Relaxed structures: MnFe5Co2

In MnFe5Co2, every Co atom was replaced by Ni, Pd or Pt. Each began in the structure of MnFe5Co2, and the atoms and the lattice relaxed within its symmetry.

MnFe5Pt2 (I4/mmm), held on the lattice of MnFe5Co2, spin-polarized, relaxed in PBEsol (VASP):
{"group": "I4/mmm", "cell": {"a": 5.606, "c": 5.561}, "sites": [["Fe", "2a", 0, 0, 0], ["Fe", "8f", 0.25, 0.25, 0.25], ["Mn", "2b", 0, 0, 0.5], ["Pt", "4c", 0, 0.5, 0]]}
